Relaxed structures: Si4C

One point defect at a time was put into Si4C: C vacancy; Si vacancy (site 2 of 4); Si vacancy (site 3 of 4). The perfect cell has 30 atoms. Its lattice was held, and the atoms relaxed.

Si4C (C2/m), relaxed in r2SCAN (VASP):
{"group": "C2/m", "cell": {"a": 6.11, "b": 3.528, "c": 14.953, "beta": 97.83}, "sites": [["C", "4i", 0.2211, 0, 0.662], ["Si", "4i", 0.0255, 0, 0.0788], ["Si", "4i", 0.0671, 0.5, 0.6997], ["Si", "4i", 0.1199, 0.5, 0.8576], ["Si", "4i", 0.1776, 0, 0.5328]]}

Si4C (C2/m), relaxed in PBEsol (VASP):
{"group": "C2/m", "cell": {"a": 6.033, "b": 3.483, "c": 15.084, "beta": 97.66}, "sites": [["C", "4i", 0.221, 0, 0.662], ["Si", "4i", 0.0257, 0, 0.0778], ["Si", "4i", 0.0662, 0.5, 0.6979], ["Si", "4i", 0.1184, 0.5, 0.8545], ["Si", "4i", 0.1782, 0, 0.5345]]}

A neutral C vacancy in Si4C (C2/m), 30-atom cell, relaxed in r2SCAN (VASP):
29
Lattice="0 6.1101 0 5.2915 3.055 0 -1.7638 -1.0183 -14.8135" pbc="T T T"
Si -0.076 2.02 -13.595
Si 1.725 5.069 -13.571
Si 3.475 8.09 -13.595
Si 1.674 1.009 -12.625
Si -0.045 4.048 -12.603
Si 3.475 4 -12.625
Si 1.461 1.087 -10.284
Si 3.435 3.777 -10.284
Si 0.084 4.122 -10.236
C 1.671 3.01 -9.702
C -0.086 6.052 -9.702
Si 3.356 6.011 -9.441
Si 1.716 3.137 -7.788
Si 0.047 6.028 -7.788
Si 2.399 5.458 -7.051
Si -0.242 2.098 -6.841
Si 3.46 7.906 -6.841
C 1.956 5.203 -5.061
C 0.072 2.064 -4.953
C 3.588 2.085 -4.953
Si 0.086 4.123 -4.473
Si 3.605 4.142 -4.41
Si 1.862 7.161 -4.41
Si 0.03 4.091 -2.12
Si 3.542 4.086 -2.055
Si 1.782 7.135 -2.055
Si 1.76 3.071 -1.113
Si 0.012 6.098 -1.113
Si 3.563 6.131 -1.109

A neutral C vacancy in Si4C (C2/m), 30-atom cell, relaxed in PBEsol (VASP):
29
Lattice="0 6.0326 0 5.2244 3.0163 0 -1.7415 -1.0054 -14.9494" pbc="T T T"
Si -0.067 2.006 -13.729
Si 1.744 5.029 -13.728
Si 3.445 7.988 -13.729
Si 1.662 1.01 -12.683
Si 0 4.022 -12.695
Si 3.447 3.951 -12.683
Si 1.475 1.091 -10.331
Si 3.424 3.748 -10.331
Si 0.13 4.097 -10.337
C 1.674 2.993 -9.772
C -0.054 5.986 -9.772
Si 3.394 5.981 -9.484
Si 1.664 3.097 -7.856
Si 0.031 5.925 -7.856
Si 2.332 5.368 -7.014
Si -0.331 2.074 -6.927
Si 3.372 7.726 -6.927
C 1.856 5.093 -5.086
C 0.049 2.031 -5.03
C 3.525 2.043 -5.03
Si 0.077 4.066 -4.566
Si 3.536 4.059 -4.492
Si 1.8 7.065 -4.492
Si 0.036 4.043 -2.211
Si 1.757 1.017 -2.12
Si 3.5 4.03 -2.12
Si 1.731 3.04 -1.111
Si 0.015 6.012 -1.111
Si 3.535 6.063 -1.126

A neutral Si vacancy (site 2 of 4) in Si4C (C2/m), 30-atom cell, relaxed in r2SCAN (VASP):
29
Lattice="0 6.1101 0 5.2915 3.055 0 -1.7638 -1.0183 -14.8135" pbc="T T T"
Si -0.139 1.956 -13.614
Si 3.529 2.194 -13.614
Si 1.901 5.014 -13.614
Si 1.764 1.02 -12.73
Si 0.001 4.073 -12.73
Si 3.526 4.072 -12.255
Si 1.764 1.019 -10.356
Si 0 4.073 -10.356
C 1.205 2.732 -9.744
C 0.558 5.788 -9.745
C 3.528 6.754 -9.745
Si 1.751 3.048 -8.038
Si 0.011 6.105 -8.039
Si 3.528 6.122 -8.039
Si 0.004 2.039 -6.952
Si 1.76 5.094 -6.959
Si 3.528 8.142 -6.959
C 3.528 2.057 -5.051
C 1.782 5.082 -5.051
C -0.018 2.026 -5.042
Si 0 4.079 -4.48
Si 3.523 4.071 -4.464
Si 1.769 7.125 -4.48
Si 0 4.084 -2.13
Si 3.519 4.068 -2.118
Si 1.773 7.124 -2.13
Si 0.002 0.014 -1.143
Si 1.749 3.047 -1.142
Si 3.541 6.105 -1.143

A neutral Si vacancy (site 2 of 4) in Si4C (C2/m), 30-atom cell, relaxed in PBEsol (VASP):
29
Lattice="0 6.0326 0 5.2244 3.0163 0 -1.7415 -1.0054 -14.9494" pbc="T T T"
Si -0.205 1.892 -13.721
Si 3.486 2.241 -13.721
Si 1.942 4.914 -13.721
Si 1.741 1.008 -12.851
Si 0.002 4.02 -12.851
Si 3.48 4.02 -12.187
Si 1.741 1.006 -10.462
Si 0 4.021 -10.462
C 1.238 2.726 -9.864
C 0.502 5.743 -9.866
C 3.483 6.612 -9.866
Si -0.004 0.005 -8.151
Si 3.485 6.026 -8.151
Si 1.743 3.017 -8.148
Si 0.013 2.018 -7
Si 1.729 5.035 -7.015
Si 3.484 8.029 -7.015
C -0.015 2.002 -5.081
C 3.484 2.028 -5.101
C 1.757 5.019 -5.101
Si 0 4.032 -4.539
Si 3.475 4.017 -4.523
Si 1.751 7.033 -4.539
Si 0.001 4.044 -2.175
Si 3.463 4.01 -2.162
Si 1.761 7.028 -2.175
Si 0.002 0.029 -1.121
Si 1.714 3 -1.119
Si 3.509 6.02 -1.121

A neutral Si vacancy (site 3 of 4) in Si4C (C2/m), 30-atom cell, relaxed in r2SCAN (VASP):
29
Lattice="0 6.1101 0 5.2915 3.055 0 -1.7638 -1.0183 -14.8135" pbc="T T T"
Si -0.021 2.124 -13.596
Si 1.829 5.03 -13.596
Si 2.037 1.176 -12.82
Si 3.643 3.605 -12.793
Si -0.348 4.407 -12.793
Si 1.781 1.028 -10.452
Si 3.544 4.036 -10.444
Si -0.024 4.106 -10.444
C 1.762 3.058 -9.853
C 3.53 6.107 -9.853
C 0.003 0.002 -9.821
Si 0.006 0.003 -7.924
Si 1.755 3.06 -7.946
Si 3.527 6.1 -7.946
Si 0 2.039 -6.908
Si 3.521 2.033 -6.924
Si 1.765 5.09 -6.908
C -0.003 2.034 -4.998
C 3.525 2.035 -5.011
C 1.76 5.09 -4.998
Si 1.752 1.011 -4.402
Si -0.006 4.082 -4.418
Si 3.532 4.064 -4.418
Si 3.613 4.008 -2.07
Si -0.014 4.18 -2.07
Si 1.664 0.961 -2.034
Si 1.75 3.065 -1.146
Si 3.529 6.093 -1.146
Si -0.024 -0.014 -0.807

A neutral Si vacancy (site 3 of 4) in Si4C (C2/m), 30-atom cell, relaxed in PBEsol (VASP):
29
Lattice="0 6.0326 0 5.2244 3.0163 0 -1.7415 -1.0054 -14.9494" pbc="T T T"
Si -0.005 2.025 -13.712
Si 1.751 5.016 -13.712
Si 2.125 1.227 -12.93
Si 3.5 3.554 -12.926
Si -0.397 4.271 -12.926
Si 1.761 1.017 -10.558
Si -0.023 4.037 -10.557
Si 3.485 3.994 -10.557
C 1.734 3.02 -9.95
C 3.482 6.024 -9.95
C 0.006 0.004 -9.941
Si 0.008 0.005 -8.035
Si 1.732 3.021 -8.044
Si 3.483 6.022 -8.044
Si 0 2.015 -6.956
Si 3.479 2.009 -6.975
Si 1.745 5.025 -6.956
C 3.482 2.01 -5.055
C 0 2.012 -5.042
C 1.742 5.026 -5.042
Si 1.729 0.999 -4.456
Si -0.002 4.037 -4.458
Si 3.495 4.012 -4.458
Si 1.603 0.926 -2.084
Si 3.624 3.937 -2.088
Si -0.003 4.186 -2.088
Si 1.739 3.02 -1.143
Si 3.485 6.029 -1.143
Si 0 0 -0.666
